Relaxed structures: In3AlP3Sb

One point defect at a time was put into In3AlP3Sb: Al-on-In antisite (next to 4 P); Al-on-Sb antisite; Sb interstitial. The perfect cell has 32 atoms. Its lattice was held, and the atoms relaxed.

In3AlP3Sb (Pm), relaxed in r2SCAN+D4:
{"group": "Pm", "cell": {"a": 7.262, "b": 4.188, "c": 7.311, "beta": 109.3}, "sites": [["Al", "1b", 0.9909, 0.5, 0.4781], ["In", "1a", 0.5023, 0, 0.4999], ["In", "1a", 0.9896, 0, 0.0181], ["In", "1b", 0.5177, 0.5, 0.0076], ["P", "1a", 0.1155, 0, 0.3872], ["P", "1a", 0.6238, 0, 0.8732], ["P", "1b", 0.6406, 0.5, 0.3786], ["Sb", "1b", 0.1195, 0.5, 0.8573]]}

A neutral Al-on-In antisite (next to 4 P) in In3AlP3Sb (Pm), 32-atom cell, relaxed in r2SCAN:
32
Lattice="4.8603 0 6.9236 -7.288 8.4048 -0.0017 -7.288 -8.4048 -0.0017" pbc="T T T"
In -3.511 -2.081 0.007
In -3.511 2.081 0.007
In -7.413 -4.192 0.125
In -10.84 -2.079 0.09
In -7.409 0 0.121
In -0.121 0 0.117
In -10.84 2.079 0.09
In -7.413 4.192 0.125
P -3.506 -2.097 2.591
P -3.506 2.097 2.591
P -7.403 -4.179 2.68
P -10.906 -1.994 2.678
P -7.392 0 2.678
P 0.031 0 2.699
P -10.906 1.994 2.678
P -7.403 4.179 2.68
Al -8.556 -2.076 3.319
Al -1.189 -2.09 3.307
Al -8.556 2.076 3.319
Al -1.189 2.09 3.307
In -4.841 -4.203 3.462
Al -12.122 0 3.463
In -4.828 0 3.453
In -4.841 4.203 3.462
Sb -8.503 -2.109 5.942
Sb -1.207 -2.099 5.934
P 2.45 0 5.906
Sb -8.503 2.109 5.942
Sb -1.207 2.099 5.934
P -4.865 0 6.047
P -4.871 -4.176 6.058
P -4.871 4.176 6.058

A neutral Al-on-In antisite (next to 4 P) in In3AlP3Sb (Pm), 32-atom cell, relaxed in PBEsol:
32
Lattice="4.8414 0 6.898 -7.2588 8.3628 -0.0023 -7.2588 -8.3628 -0.0023" pbc="T T T"
In -3.494 -2.071 0.014
In -3.494 2.071 0.014
In -7.388 -4.171 0.132
In -10.792 -2.069 0.098
In -7.386 0 0.128
In -0.124 0 0.123
In -10.792 2.069 0.098
In -7.388 4.171 0.132
P -3.501 -2.087 2.582
P -3.501 2.087 2.582
P -7.366 -4.158 2.672
P -10.87 -1.988 2.668
P -7.355 0 2.671
P 0.032 0 2.688
P -10.87 1.988 2.668
P -7.366 4.158 2.672
Al -8.524 -2.067 3.291
Al -1.186 -2.079 3.279
Al -8.524 2.067 3.291
Al -1.186 2.079 3.279
In -4.809 0 3.441
In -4.821 -4.18 3.451
Al -12.077 0 3.45
In -4.821 4.18 3.451
Sb -8.461 -2.099 5.912
Sb -1.196 -2.087 5.903
P 2.441 0 5.891
Sb -8.461 2.099 5.912
Sb -1.196 2.087 5.903
P -4.851 -4.154 6.036
P -4.846 0 6.025
P -4.851 4.154 6.036

A neutral Al-on-In antisite (next to 4 P) in In3AlP3Sb (Pm), 32-atom cell, relaxed in r2SCAN+D4:
32
Lattice="4.8436 0 6.9016 -7.2622 8.3764 -0.0022 -7.2622 -8.3764 -0.0022" pbc="T T T"
In -3.498 -2.074 0.007
In -3.498 2.074 0.007
In -7.387 -4.178 0.127
In -10.802 -2.072 0.091
In -7.383 0 0.122
In -0.122 0 0.12
In -10.802 2.072 0.091
In -7.387 4.178 0.127
P -3.493 -2.09 2.583
P -3.493 2.09 2.583
P -7.375 -4.164 2.674
P -10.868 -1.987 2.669
P -7.364 0 2.672
P 0.033 0 2.692
P -10.868 1.987 2.669
P -7.375 4.164 2.674
Al -8.525 -2.069 3.306
Al -1.183 -2.082 3.294
Al -8.525 2.069 3.306
Al -1.183 2.082 3.294
In -4.823 -4.188 3.449
In -4.812 0 3.441
In -4.823 4.188 3.449
Al -12.079 0 3.45
Sb -8.473 -2.101 5.921
Sb -1.202 -2.092 5.913
P 2.441 0 5.885
Sb -8.473 2.101 5.921
Sb -1.202 2.092 5.913
P -4.854 -4.161 6.036
P -4.849 0 6.026
P -4.854 4.161 6.036

A neutral Al-on-Sb antisite in In3AlP3Sb (Pm), 32-atom cell, relaxed in r2SCAN:
32
Lattice="4.8603 0 6.9236 -7.288 8.4048 -0.0017 -7.288 -8.4048 -0.0017" pbc="T T T"
In -10.805 -2.142 0.043
In -3.517 -2.061 0.044
In -3.591 2.101 0.014
In -7.362 -4.018 0.071
In -10.9 2.101 0.052
In -7.362 8.22 0.071
In -7.517 0.398 0.241
In -7.517 3.805 0.241
P -7.354 -4.182 2.608
P -10.818 -2.116 2.614
P -3.53 -2.086 2.616
P -0.066 -0.02 2.61
P -10.824 2.101 2.623
P -3.528 2.101 2.581
P -7.404 0.009 2.771
P -7.404 4.194 2.771
Al -1.222 2.101 3.245
Al -8.511 -2.156 3.307
Al -1.223 -2.047 3.309
Al -8.538 2.101 3.397
In -4.832 -4.189 3.453
In -12.12 -0.013 3.451
In -4.817 0.028 3.46
In -4.817 4.174 3.46
Al -1.012 2.101 5.735
Sb -1.291 -6.304 6.004
P -4.808 -4.202 6.031
Sb -1.219 -1.748 5.954
P 2.48 -0.001 6.033
Sb -1.219 5.95 5.954
P -4.905 0.014 6.054
P -4.905 4.189 6.054

A neutral Al-on-Sb antisite in In3AlP3Sb (Pm), 32-atom cell, relaxed in PBEsol:
32
Lattice="4.8414 0 6.898 -7.2588 8.3628 -0.0023 -7.2588 -8.3628 -0.0023" pbc="T T T"
In -10.767 -2.129 0.043
In -3.508 -2.052 0.045
In -10.863 2.091 0.046
In -3.555 2.091 0.036
In -7.329 -3.974 0.063
In -7.329 8.155 0.063
In -7.488 0.426 0.258
In -7.488 3.756 0.258
P -7.32 -4.163 2.589
P -10.784 -2.103 2.602
P -3.525 -2.078 2.604
P -0.061 -0.018 2.592
P -10.786 2.091 2.605
P -3.522 2.091 2.585
P -7.367 0.006 2.773
P -7.367 4.175 2.773
Al -1.207 2.091 3.208
Al -8.479 -2.147 3.286
Al -1.22 -2.035 3.288
In -4.815 -4.172 3.436
In -12.074 -0.009 3.434
Al -8.503 2.091 3.381
In -4.799 0.022 3.453
In -4.799 4.16 3.453
Al -0.987 2.091 5.703
Sb -1.217 -1.705 5.926
Sb -1.217 5.886 5.926
Sb -1.302 -6.272 5.984
P -4.792 -4.183 6.006
P -4.879 0.013 6.035
P 2.467 0.002 6.009
P -4.879 4.169 6.035

A neutral Al-on-Sb antisite in In3AlP3Sb (Pm), 32-atom cell, relaxed in r2SCAN+D4:
32
Lattice="4.8436 0 6.9016 -7.2622 8.3764 -0.0022 -7.2622 -8.3764 -0.0022" pbc="T T T"
In -10.767 -2.135 0.042
In -3.505 -2.053 0.045
In -3.577 2.094 0.015
In -7.332 -3.995 0.069
In -10.865 2.094 0.05
In -7.332 8.183 0.069
In -7.492 0.407 0.244
In -7.492 3.781 0.244
P -7.327 -4.169 2.599
P -10.781 -2.108 2.606
P -3.519 -2.08 2.608
P -0.065 -0.019 2.601
P -10.785 2.094 2.613
P -3.518 2.094 2.572
P -7.377 0.007 2.766
P -7.377 4.181 2.766
Al -1.217 2.094 3.229
Al -8.48 -2.149 3.295
Al -1.218 -2.039 3.298
In -4.816 -4.176 3.441
In -12.078 -0.012 3.439
In -4.801 0.027 3.448
Al -8.506 2.094 3.388
In -4.801 4.161 3.448
Al -1.005 2.094 5.712
Sb -1.215 -1.729 5.934
Sb -1.215 5.917 5.934
Sb -1.292 -6.282 5.987
P -4.789 -4.189 6.01
P -4.888 0.013 6.033
P 2.474 0 6.012
P -4.888 4.175 6.033

A neutral Sb interstitial in In3AlP3Sb (Pm), 32-atom cell, spin-polarized, relaxed in r2SCAN:
33
Lattice="4.8603 0 6.9236 -7.288 8.4048 -0.0017 -7.288 -8.4048 -0.0017" pbc="T T T"
In -7.452 -4.232 0.001
In -0.195 -0.107 0.097
Sb -7.048 4.961 2.433
P -7.315 -4.232 2.548
P -10.673 -1.964 2.492
P -3.683 -1.933 2.536
P -7.4 -0.231 2.467
P -10.951 2.092 2.492
P -3.456 2.163 2.519
P -0.116 0.156 2.621
Al -8.417 -2.199 3.136
Al -8.794 1.519 3.199
Al -1.178 2.187 3.209
Al -1.467 -1.675 3.313
In -4.988 0.214 3.347
In -4.8 -4.131 3.379
In -12.173 -0.006 3.38
In -4.473 4.337 3.443
P -7.036 2.859 3.696
Sb -8.491 -2.076 5.749
Sb -8.599 2.013 5.848
Sb -1.199 2.052 5.836
P -4.895 -4.146 5.942
Sb -1.229 -2.134 5.856
P -4.919 0.056 5.908
P 2.393 0.043 5.957
P -4.903 4.259 5.974
In -6.022 2.13 6.842
In -2.559 4.187 6.775
In -5.988 -2.047 6.868
In 1.311 -2.038 6.905
In -2.611 -0.037 6.879
In 1.329 2.163 6.892

A neutral Sb interstitial in In3AlP3Sb (Pm), 32-atom cell, spin-polarized, relaxed in PBEsol:
33
Lattice="4.8414 0 6.898 -7.2588 8.3628 -0.0023 -7.2588 -8.3628 -0.0023" pbc="T T T"
In -7.425 -4.197 0.019
In -0.188 -0.138 0.052
P -7.349 -0.248 2.426
P -7.263 -4.21 2.545
P -10.632 -1.927 2.482
P -3.687 -1.885 2.528
P -10.909 2.099 2.516
P -3.452 2.167 2.507
Sb -7.048 4.901 2.454
P -0.097 0.167 2.564
Al -8.383 -2.197 3.123
Al -8.748 1.479 3.137
Al -1.175 2.18 3.173
Al -1.472 -1.63 3.275
In -4.986 0.254 3.349
In -4.766 -4.08 3.378
In -12.133 -0.002 3.368
In -4.449 4.338 3.425
P -7.004 2.808 3.782
Sb -8.464 -2.13 5.737
Sb -1.182 -2.157 5.797
Sb -8.545 2.034 5.802
Sb -1.191 2.009 5.792
P -4.873 -4.107 5.93
P -4.91 0.07 5.897
P 2.383 0.07 5.929
P -4.911 4.237 5.943
In -2.594 -0.089 6.818
In -2.583 4.099 6.776
In -5.969 -2.023 6.85
In 1.33 -2.009 6.893
In -5.993 2.125 6.869
In 1.317 2.172 6.87

A neutral Sb interstitial in In3AlP3Sb (Pm), 32-atom cell, spin-polarized, relaxed in r2SCAN+D4:
33
Lattice="4.8436 0 6.9016 -7.2622 8.3764 -0.0022 -7.2622 -8.3764 -0.0022" pbc="T T T"
In -7.427 -4.225 0.002
In -0.193 -0.116 0.102
Sb -7.017 4.95 2.427
P -7.283 -4.219 2.54
P -10.632 -1.949 2.481
P -3.675 -1.918 2.53
P -7.373 -0.23 2.457
P -10.916 2.092 2.48
P -3.439 2.16 2.511
P -0.112 0.153 2.618
Al -8.384 -2.194 3.123
Al -8.765 1.516 3.184
Al -1.168 2.18 3.2
Al -1.466 -1.669 3.304
In -4.975 0.226 3.334
In -4.78 -4.111 3.367
In -12.129 -0.004 3.37
In -4.448 4.328 3.434
P -6.999 2.843 3.676
Sb -8.465 -2.079 5.728
Sb -1.224 -2.136 5.837
Sb -8.576 1.996 5.825
Sb -1.192 2.035 5.817
P -4.88 -4.128 5.922
P 2.387 0.045 5.938
P -4.906 0.059 5.886
P -4.887 4.247 5.956
In -5.971 -2.036 6.844
In -6.007 2.127 6.817
In -2.551 4.16 6.761
In 1.307 -2.027 6.886
In -2.605 -0.044 6.855
In 1.327 2.159 6.871
